Relaxed structures: CdHgSe2

In CdHgSe2, every Cd atom was replaced by Be, Mg, Zn or Pb. Each began in the structure of CdHgSe2, and the atoms and the lattice relaxed within its symmetry.

CdHgSe2 (P-4m2), relaxed in PBEsol (VASP):
{"group": "P-4m2", "cell": {"a": 4.33, "c": 12.219}, "sites": [["Cd", "2g", 0, 0.5, 0.6238], ["Hg", "2g", 0, 0.5, 0.1262], ["Se", "1a", 0, 0, 0], ["Se", "1d", 0, 0, 0.5], ["Se", "2f", 0.5, 0.5, 0.2526]]}

CdHgSe2 (P-4m2), relaxed in PBEsol+U (Quantum ESPRESSO):
{"group": "P-4m2", "cell": {"a": 4.318, "c": 12.189}, "sites": [["Cd", "2g", 0, 0.5, 0.6238], ["Hg", "2g", 0, 0.5, 0.1261], ["Se", "1a", 0, 0, 0], ["Se", "1d", 0, 0, 0.5], ["Se", "2f", 0.5, 0.5, 0.2525]]}

CdHgSe2 (P-4m2), relaxed in TM (VASP):
{"group": "P-4m2", "cell": {"a": 4.344, "c": 12.256}, "sites": [["Cd", "2g", 0, 0.5, 0.6237], ["Hg", "2g", 0, 0.5, 0.1263], ["Se", "1a", 0, 0, 0], ["Se", "1d", 0, 0, 0.5], ["Se", "2f", 0.5, 0.5, 0.2529]]}

CdHgSe2 (P-4m2), relaxed in r2SCAN (VASP):
{"group": "P-4m2", "cell": {"a": 4.364, "c": 12.304}, "sites": [["Cd", "2g", 0, 0.5, 0.6238], ["Hg", "2g", 0, 0.5, 0.1261], ["Se", "1a", 0, 0, 0], ["Se", "1d", 0, 0, 0.5], ["Se", "2f", 0.5, 0.5, 0.2527]]}

CdHgSe2 (P-4m2), relaxed in PBEsol+D3(BJ) (SIESTA):
{"group": "P-4m2", "cell": {"a": 4.279, "c": 11.968}, "sites": [["Cd", "2g", 0, 0.5, 0.6233], ["Hg", "2g", 0, 0.5, 0.1269], ["Se", "1a", 0, 0, 0], ["Se", "1d", 0, 0, 0.5], ["Se", "2f", 0.5, 0.5, 0.2523]]}

MgHgSe2 (P-4m2), relaxed in PBEsol (VASP):
{"group": "P-4m2", "cell": {"a": 4.296, "c": 11.938}, "sites": [["Hg", "2g", 0, 0.5, 0.1306], ["Mg", "2g", 0, 0.5, 0.6199], ["Se", "1a", 0, 0, 0], ["Se", "1d", 0, 0, 0.5], ["Se", "2f", 0.5, 0.5, 0.2616]]}

MgHgSe2 (P-4m2), relaxed in TM (VASP):
{"group": "P-4m2", "cell": {"a": 4.29, "c": 11.965}, "sites": [["Hg", "2g", 0, 0.5, 0.1319], ["Mg", "2g", 0, 0.5, 0.6187], ["Se", "1a", 0, 0, 0], ["Se", "1d", 0, 0, 0.5], ["Se", "2f", 0.5, 0.5, 0.2643]]}

MgHgSe2 (P-4m2), relaxed in r2SCAN (VASP):
{"group": "P-4m2", "cell": {"a": 4.305, "c": 12.033}, "sites": [["Hg", "2g", 0, 0.5, 0.1316], ["Mg", "2g", 0, 0.5, 0.6189], ["Se", "1a", 0, 0, 0], ["Se", "1d", 0, 0, 0.5], ["Se", "2f", 0.5, 0.5, 0.2641]]}

ZnHgSe2 (P-4m2), relaxed in PBEsol (VASP):
{"group": "P-4m2", "cell": {"a": 4.139, "c": 11.933}, "sites": [["Hg", "2g", 0, 0.5, 0.1375], ["Se", "1a", 0, 0, 0], ["Se", "1d", 0, 0, 0.5], ["Se", "2f", 0.5, 0.5, 0.2757], ["Zn", "2g", 0, 0.5, 0.6128]]}

ZnHgSe2 (P-4m2), relaxed in PBEsol+U (Quantum ESPRESSO):
{"group": "P-4m2", "cell": {"a": 4.144, "c": 11.929}, "sites": [["Hg", "2g", 0, 0.5, 0.137], ["Se", "1a", 0, 0, 0], ["Se", "1d", 0, 0, 0.5], ["Se", "2f", 0.5, 0.5, 0.2744], ["Zn", "2g", 0, 0.5, 0.6134]]}

ZnHgSe2 (P-4m2), relaxed in TM (VASP):
{"group": "P-4m2", "cell": {"a": 4.123, "c": 12.068}, "sites": [["Hg", "2g", 0, 0.5, 0.1388], ["Se", "1a", 0, 0, 0], ["Se", "1d", 0, 0, 0.5], ["Se", "2f", 0.5, 0.5, 0.2782], ["Zn", "2g", 0, 0.5, 0.6106]]}

ZnHgSe2 (P-4m2), relaxed in r2SCAN (VASP):
{"group": "P-4m2", "cell": {"a": 4.161, "c": 12.012}, "sites": [["Hg", "2g", 0, 0.5, 0.1379], ["Se", "1a", 0, 0, 0], ["Se", "1d", 0, 0, 0.5], ["Se", "2f", 0.5, 0.5, 0.2765], ["Zn", "2g", 0, 0.5, 0.6125]]}

ZnHgSe2 (P-4m2), relaxed in PBEsol+D3(BJ) (SIESTA):
{"group": "P-4m2", "cell": {"a": 4.107, "c": 11.661}, "sites": [["Hg", "2g", 0, 0.5, 0.1378], ["Se", "1a", 0, 0, 0], ["Se", "1d", 0, 0, 0.5], ["Se", "2f", 0.5, 0.5, 0.2757], ["Zn", "2g", 0, 0.5, 0.612]]}

HgPbSe2 (P-4m2), unstable to distortion according to a learned potential, relaxed in PBEsol (VASP):
{"group": "P-4m2", "cell": {"a": 4.481, "c": 13.365}, "sites": [["Hg", "2g", 0, 0.5, 0.1092], ["Pb", "2g", 0, 0.5, 0.6408], ["Se", "1a", 0, 0, 0], ["Se", "1d", 0, 0, 0.5], ["Se", "2f", 0.5, 0.5, 0.2194]]}

HgPbSe2 (P-4m2), unstable to distortion according to a learned potential, relaxed in TM (VASP):
{"group": "P-4m2", "cell": {"a": 4.47, "c": 13.562}, "sites": [["Hg", "2g", 0, 0.5, 0.1085], ["Pb", "2g", 0, 0.5, 0.6412], ["Se", "1a", 0, 0, 0], ["Se", "1d", 0, 0, 0.5], ["Se", "2f", 0.5, 0.5, 0.2187]]}

HgPbSe2 (P-4m2), unstable to distortion according to a learned potential, relaxed in r2SCAN (VASP):
{"group": "P-4m2", "cell": {"a": 4.526, "c": 13.446}, "sites": [["Hg", "2g", 0, 0.5, 0.1088], ["Pb", "2g", 0, 0.5, 0.641], ["Se", "1a", 0, 0, 0], ["Se", "1d", 0, 0, 0.5], ["Se", "2f", 0.5, 0.5, 0.2191]]}

HgPbSe2 (P-4m2), held on the lattice of CdHgSe2, relaxed in PBEsol (VASP):
{"group": "P-4m2", "cell": {"a": 4.33, "c": 12.219}, "sites": [["Hg", "2g", 0, 0.5, 0.1088], ["Pb", "2g", 0, 0.5, 0.6416], ["Se", "1a", 0, 0, 0], ["Se", "1d", 0, 0, 0.5], ["Se", "2f", 0.5, 0.5, 0.2178]]}

HgPbSe2 (P-4m2), held on the lattice of CdHgSe2, relaxed in TM (VASP):
{"group": "P-4m2", "cell": {"a": 4.344, "c": 12.256}, "sites": [["Hg", "2g", 0, 0.5, 0.1077], ["Pb", "2g", 0, 0.5, 0.6425], ["Se", "1a", 0, 0, 0], ["Se", "1d", 0, 0, 0.5], ["Se", "2f", 0.5, 0.5, 0.2163]]}

HgPbSe2 (P-4m2), held on the lattice of CdHgSe2, relaxed in r2SCAN (VASP):
{"group": "P-4m2", "cell": {"a": 4.364, "c": 12.304}, "sites": [["Hg", "2g", 0, 0.5, 0.1084], ["Pb", "2g", 0, 0.5, 0.6419], ["Se", "1a", 0, 0, 0], ["Se", "1d", 0, 0, 0.5], ["Se", "2f", 0.5, 0.5, 0.2173]]}
